Relaxed structures: In2Ga3P2As3

Biaxial strain was applied to In2Ga3P2As3 in the (001) plane. Positive strain is tensile. Indices refer to the conventional cell of the ordered crystal (Imm2). On the tetragonal axes of the simpler crystal in which P and As aren't told apart, (001) is of the type {001}. The atoms and the rest of the lattice relaxed, so that the only stress is the imposed one.

In2Ga3P2As3 (Imm2), relaxed in HSE06 (our DFT code):
{"group": "Imm2", "cell": {"a": 4.058, "b": 4.077, "c": 28.989}, "sites": [["As", "2b", 0, 0.5, 0.3514], ["As", "2b", 0, 0.5, 0.5533], ["As", "2b", 0, 0.5, 0.7549], ["Ga", "2a", 0, 0, 0.3998], ["Ga", "2a", 0, 0, 0.6012], ["Ga", "2a", 0, 0, 0.8028], ["In", "2a", 0, 0, 0.1986], ["In", "2a", 0, 0, 0.9971], ["P", "2b", 0, 0.5, 0.1461], ["P", "2b", 0, 0.5, 0.9446]]}

In2Ga3P2As3 (Imm2), relaxed in optB88-vdW (SIESTA):
{"group": "Imm2", "cell": {"a": 4.132, "b": 4.153, "c": 29.419}, "sites": [["As", "2a", 0, 0, 0.3515], ["As", "2a", 0, 0, 0.5533], ["As", "2a", 0, 0, 0.7548], ["Ga", "2b", 0, 0.5, 0.3998], ["Ga", "2b", 0, 0.5, 0.6011], ["Ga", "2b", 0, 0.5, 0.8028], ["In", "2b", 0, 0.5, 0.1986], ["In", "2b", 0, 0.5, 0.9972], ["P", "2a", 0, 0, 0.1462], ["P", "2a", 0, 0, 0.9447]]}

In2Ga3P2As3 (Imm2), -2% biaxial strain in the (001) plane, relaxed in HSE06 (our DFT code):
{"group": "Imm2", "cell": {"a": 3.977, "b": 3.996, "c": 29.517}, "sites": [["As", "2a", 0, 0, 0.3514], ["As", "2a", 0, 0, 0.5533], ["As", "2a", 0, 0, 0.755], ["Ga", "2b", 0, 0.5, 0.3997], ["Ga", "2b", 0, 0.5, 0.6012], ["Ga", "2b", 0, 0.5, 0.8028], ["In", "2b", 0, 0.5, 0.1987], ["In", "2b", 0, 0.5, 0.9972], ["P", "2a", 0, 0, 0.1461], ["P", "2a", 0, 0, 0.9446]]}

In2Ga3P2As3 (Imm2), -2% biaxial strain in the (001) plane, relaxed in PBEsol (our DFT code):
{"group": "Imm2", "cell": {"a": 3.964, "b": 3.984, "c": 29.362}, "sites": [["As", "2a", 0, 0, 0.3514], ["As", "2a", 0, 0, 0.5535], ["As", "2a", 0, 0, 0.7551], ["Ga", "2b", 0, 0.5, 0.3997], ["Ga", "2b", 0, 0.5, 0.6012], ["Ga", "2b", 0, 0.5, 0.8029], ["In", "2b", 0, 0.5, 0.1987], ["In", "2b", 0, 0.5, 0.9971], ["P", "2a", 0, 0, 0.146], ["P", "2a", 0, 0, 0.9444]]}

In2Ga3P2As3 (Imm2), -2% biaxial strain in the (001) plane, relaxed in r2SCAN (our DFT code):
{"group": "Imm2", "cell": {"a": 3.973, "b": 3.992, "c": 29.462}, "sites": [["As", "2a", 0, 0, 0.3514], ["As", "2a", 0, 0, 0.5535], ["As", "2a", 0, 0, 0.7553], ["Ga", "2b", 0, 0.5, 0.3996], ["Ga", "2b", 0, 0.5, 0.6012], ["Ga", "2b", 0, 0.5, 0.8029], ["In", "2b", 0, 0.5, 0.1988], ["In", "2b", 0, 0.5, 0.9971], ["P", "2a", 0, 0, 0.146], ["P", "2a", 0, 0, 0.9443]]}

In2Ga3P2As3 (Imm2), -2% biaxial strain in the (001) plane, relaxed in optB88-vdW (SIESTA):
{"group": "Imm2", "cell": {"a": 4.05, "b": 4.07, "c": 29.954}, "sites": [["As", "2a", 0, 0, 0.3515], ["As", "2a", 0, 0, 0.5533], ["As", "2a", 0, 0, 0.7549], ["Ga", "2b", 0, 0.5, 0.3997], ["Ga", "2b", 0, 0.5, 0.6011], ["Ga", "2b", 0, 0.5, 0.8028], ["In", "2b", 0, 0.5, 0.1987], ["In", "2b", 0, 0.5, 0.9972], ["P", "2a", 0, 0, 0.1461], ["P", "2a", 0, 0, 0.9446]]}

In2Ga3P2As3 (Imm2), -1% biaxial strain in the (001) plane, relaxed in HSE06 (our DFT code):
{"group": "Imm2", "cell": {"a": 4.018, "b": 4.036, "c": 29.254}, "sites": [["As", "2b", 0, 0.5, 0.3514], ["As", "2b", 0, 0.5, 0.5533], ["As", "2b", 0, 0.5, 0.7549], ["Ga", "2a", 0, 0, 0.3998], ["Ga", "2a", 0, 0, 0.6012], ["Ga", "2a", 0, 0, 0.8028], ["In", "2a", 0, 0, 0.1987], ["In", "2a", 0, 0, 0.9972], ["P", "2b", 0, 0.5, 0.1461], ["P", "2b", 0, 0.5, 0.9446]]}

In2Ga3P2As3 (Imm2), -1% biaxial strain in the (001) plane, relaxed in PBEsol (our DFT code):
{"group": "Imm2", "cell": {"a": 4.005, "b": 4.025, "c": 29.087}, "sites": [["As", "2a", 0, 0, 0.3515], ["As", "2a", 0, 0, 0.5534], ["As", "2a", 0, 0, 0.7551], ["Ga", "2b", 0, 0.5, 0.3998], ["Ga", "2b", 0, 0.5, 0.6012], ["Ga", "2b", 0, 0.5, 0.8029], ["In", "2b", 0, 0.5, 0.1986], ["In", "2b", 0, 0.5, 0.9971], ["P", "2a", 0, 0, 0.146], ["P", "2a", 0, 0, 0.9444]]}

In2Ga3P2As3 (Imm2), -1% biaxial strain in the (001) plane, relaxed in r2SCAN (our DFT code):
{"group": "Imm2", "cell": {"a": 4.013, "b": 4.033, "c": 29.197}, "sites": [["As", "2b", 0, 0.5, 0.3514], ["As", "2b", 0, 0.5, 0.5535], ["As", "2b", 0, 0.5, 0.7553], ["Ga", "2a", 0, 0, 0.3996], ["Ga", "2a", 0, 0, 0.6012], ["Ga", "2a", 0, 0, 0.8029], ["In", "2a", 0, 0, 0.1988], ["In", "2a", 0, 0, 0.9971], ["P", "2b", 0, 0.5, 0.146], ["P", "2b", 0, 0.5, 0.9443]]}

In2Ga3P2As3 (Imm2), -1% biaxial strain in the (001) plane, relaxed in optB88-vdW (SIESTA):
{"group": "Imm2", "cell": {"a": 4.091, "b": 4.111, "c": 29.689}, "sites": [["As", "2b", 0, 0.5, 0.3515], ["As", "2b", 0, 0.5, 0.5533], ["As", "2b", 0, 0.5, 0.7549], ["Ga", "2a", 0, 0, 0.3998], ["Ga", "2a", 0, 0, 0.6011], ["Ga", "2a", 0, 0, 0.8028], ["In", "2a", 0, 0, 0.1987], ["In", "2a", 0, 0, 0.9972], ["P", "2b", 0, 0.5, 0.1461], ["P", "2b", 0, 0.5, 0.9447]]}

In2Ga3P2As3 (Imm2), +1% biaxial strain in the (001) plane, relaxed in HSE06 (our DFT code):
{"group": "Imm2", "cell": {"a": 4.099, "b": 4.118, "c": 28.72}, "sites": [["As", "2a", 0, 0, 0.3514], ["As", "2a", 0, 0, 0.5533], ["As", "2a", 0, 0, 0.7549], ["Ga", "2b", 0, 0.5, 0.3998], ["Ga", "2b", 0, 0.5, 0.6012], ["Ga", "2b", 0, 0.5, 0.8028], ["In", "2b", 0, 0.5, 0.1986], ["In", "2b", 0, 0.5, 0.9971], ["P", "2a", 0, 0, 0.1461], ["P", "2a", 0, 0, 0.9447]]}

In2Ga3P2As3 (Imm2), +1% biaxial strain in the (001) plane, relaxed in PBEsol (our DFT code):
{"group": "Imm2", "cell": {"a": 4.085, "b": 4.106, "c": 28.522}, "sites": [["As", "2a", 0, 0, 0.3515], ["As", "2a", 0, 0, 0.5534], ["As", "2a", 0, 0, 0.7551], ["Ga", "2b", 0, 0.5, 0.3998], ["Ga", "2b", 0, 0.5, 0.6012], ["Ga", "2b", 0, 0.5, 0.8029], ["In", "2b", 0, 0.5, 0.1986], ["In", "2b", 0, 0.5, 0.997], ["P", "2a", 0, 0, 0.146], ["P", "2a", 0, 0, 0.9445]]}

In2Ga3P2As3 (Imm2), +1% biaxial strain in the (001) plane, relaxed in r2SCAN (our DFT code):
{"group": "Imm2", "cell": {"a": 4.094, "b": 4.114, "c": 28.656}, "sites": [["As", "2a", 0, 0, 0.3514], ["As", "2a", 0, 0, 0.5535], ["As", "2a", 0, 0, 0.7552], ["Ga", "2b", 0, 0.5, 0.3996], ["Ga", "2b", 0, 0.5, 0.6012], ["Ga", "2b", 0, 0.5, 0.803], ["In", "2b", 0, 0.5, 0.1987], ["In", "2b", 0, 0.5, 0.9971], ["P", "2a", 0, 0, 0.146], ["P", "2a", 0, 0, 0.9444]]}

In2Ga3P2As3 (Imm2), +1% biaxial strain in the (001) plane, relaxed in optB88-vdW (SIESTA):
{"group": "Imm2", "cell": {"a": 4.174, "b": 4.194, "c": 29.142}, "sites": [["As", "2b", 0, 0.5, 0.3515], ["As", "2b", 0, 0.5, 0.5533], ["As", "2b", 0, 0.5, 0.7548], ["Ga", "2a", 0, 0, 0.3998], ["Ga", "2a", 0, 0, 0.6011], ["Ga", "2a", 0, 0, 0.8028], ["In", "2a", 0, 0, 0.1986], ["In", "2a", 0, 0, 0.9972], ["P", "2b", 0, 0.5, 0.1462], ["P", "2b", 0, 0.5, 0.9448]]}

In2Ga3P2As3 (Imm2), +2% biaxial strain in the (001) plane, relaxed in HSE06 (our DFT code):
{"group": "Imm2", "cell": {"a": 4.139, "b": 4.159, "c": 28.447}, "sites": [["As", "2a", 0, 0, 0.3515], ["As", "2a", 0, 0, 0.5533], ["As", "2a", 0, 0, 0.7549], ["Ga", "2b", 0, 0.5, 0.3998], ["Ga", "2b", 0, 0.5, 0.6012], ["Ga", "2b", 0, 0.5, 0.8028], ["In", "2b", 0, 0.5, 0.1986], ["In", "2b", 0, 0.5, 0.9971], ["P", "2a", 0, 0, 0.1462], ["P", "2a", 0, 0, 0.9447]]}

In2Ga3P2As3 (Imm2), +2% biaxial strain in the (001) plane, relaxed in PBEsol (our DFT code):
{"group": "Imm2", "cell": {"a": 4.126, "b": 4.147, "c": 28.232}, "sites": [["As", "2b", 0, 0.5, 0.3515], ["As", "2b", 0, 0.5, 0.5534], ["As", "2b", 0, 0.5, 0.7551], ["Ga", "2a", 0, 0, 0.3998], ["Ga", "2a", 0, 0, 0.6012], ["Ga", "2a", 0, 0, 0.8029], ["In", "2a", 0, 0, 0.1985], ["In", "2a", 0, 0, 0.997], ["P", "2b", 0, 0.5, 0.146], ["P", "2b", 0, 0.5, 0.9445]]}

In2Ga3P2As3 (Imm2), +2% biaxial strain in the (001) plane, relaxed in r2SCAN (our DFT code):
{"group": "Imm2", "cell": {"a": 4.135, "b": 4.155, "c": 28.379}, "sites": [["As", "2a", 0, 0, 0.3515], ["As", "2a", 0, 0, 0.5535], ["As", "2a", 0, 0, 0.7552], ["Ga", "2b", 0, 0.5, 0.3996], ["Ga", "2b", 0, 0.5, 0.6012], ["Ga", "2b", 0, 0.5, 0.803], ["In", "2b", 0, 0.5, 0.1987], ["In", "2b", 0, 0.5, 0.9971], ["P", "2a", 0, 0, 0.146], ["P", "2a", 0, 0, 0.9444]]}

In2Ga3P2As3 (Imm2), +2% biaxial strain in the (001) plane, relaxed in optB88-vdW (SIESTA):
{"group": "Imm2", "cell": {"a": 4.215, "b": 4.236, "c": 28.857}, "sites": [["As", "2a", 0, 0, 0.3515], ["As", "2a", 0, 0, 0.5532], ["As", "2a", 0, 0, 0.7547], ["Ga", "2b", 0, 0.5, 0.3998], ["Ga", "2b", 0, 0.5, 0.6011], ["Ga", "2b", 0, 0.5, 0.8028], ["In", "2b", 0, 0.5, 0.1986], ["In", "2b", 0, 0.5, 0.9972], ["P", "2a", 0, 0, 0.1462], ["P", "2a", 0, 0, 0.9448]]}

In2Ga3P2As3 (Imm2), +2% biaxial strain in the (001) plane, other dimensions held, relaxed in HSE06 (our DFT code):
{"group": "Imm2", "cell": {"a": 4.139, "b": 4.159, "c": 28.989}, "sites": [["As", "2a", 0, 0, 0.3514], ["As", "2a", 0, 0, 0.5533], ["As", "2a", 0, 0, 0.7548], ["Ga", "2b", 0, 0.5, 0.3998], ["Ga", "2b", 0, 0.5, 0.6012], ["Ga", "2b", 0, 0.5, 0.8028], ["In", "2b", 0, 0.5, 0.1986], ["In", "2b", 0, 0.5, 0.9972], ["P", "2a", 0, 0, 0.1462], ["P", "2a", 0, 0, 0.9448]]}

In2Ga3P2As3 (Imm2), +2% biaxial strain in the (001) plane, other dimensions held, relaxed in PBEsol (our DFT code):
{"group": "Imm2", "cell": {"a": 4.126, "b": 4.147, "c": 28.807}, "sites": [["As", "2b", 0, 0.5, 0.3515], ["As", "2b", 0, 0.5, 0.5534], ["As", "2b", 0, 0.5, 0.755], ["Ga", "2a", 0, 0, 0.3998], ["Ga", "2a", 0, 0, 0.6012], ["Ga", "2a", 0, 0, 0.8029], ["In", "2a", 0, 0, 0.1986], ["In", "2a", 0, 0, 0.9971], ["P", "2b", 0, 0.5, 0.1461], ["P", "2b", 0, 0.5, 0.9446]]}

In2Ga3P2As3 (Imm2), +2% biaxial strain in the (001) plane, other dimensions held, relaxed in r2SCAN (our DFT code):
{"group": "Imm2", "cell": {"a": 4.135, "b": 4.155, "c": 28.929}, "sites": [["As", "2a", 0, 0, 0.3514], ["As", "2a", 0, 0, 0.5534], ["As", "2a", 0, 0, 0.7551], ["Ga", "2b", 0, 0.5, 0.3996], ["Ga", "2b", 0, 0.5, 0.6011], ["Ga", "2b", 0, 0.5, 0.8029], ["In", "2b", 0, 0.5, 0.1987], ["In", "2b", 0, 0.5, 0.9971], ["P", "2a", 0, 0, 0.1461], ["P", "2a", 0, 0, 0.9445]]}

In2Ga3P2As3 (Imm2), +2% biaxial strain in the (001) plane, other dimensions held, relaxed in optB88-vdW (SIESTA):
{"group": "Imm2", "cell": {"a": 4.215, "b": 4.236, "c": 29.42}, "sites": [["As", "2b", 0, 0.5, 0.3515], ["As", "2b", 0, 0.5, 0.5532], ["As", "2b", 0, 0.5, 0.7547], ["Ga", "2a", 0, 0, 0.3998], ["Ga", "2a", 0, 0, 0.6011], ["Ga", "2a", 0, 0, 0.8027], ["In", "2a", 0, 0, 0.1986], ["In", "2a", 0, 0, 0.9973], ["P", "2b", 0, 0.5, 0.1462], ["P", "2b", 0, 0.5, 0.9449]]}
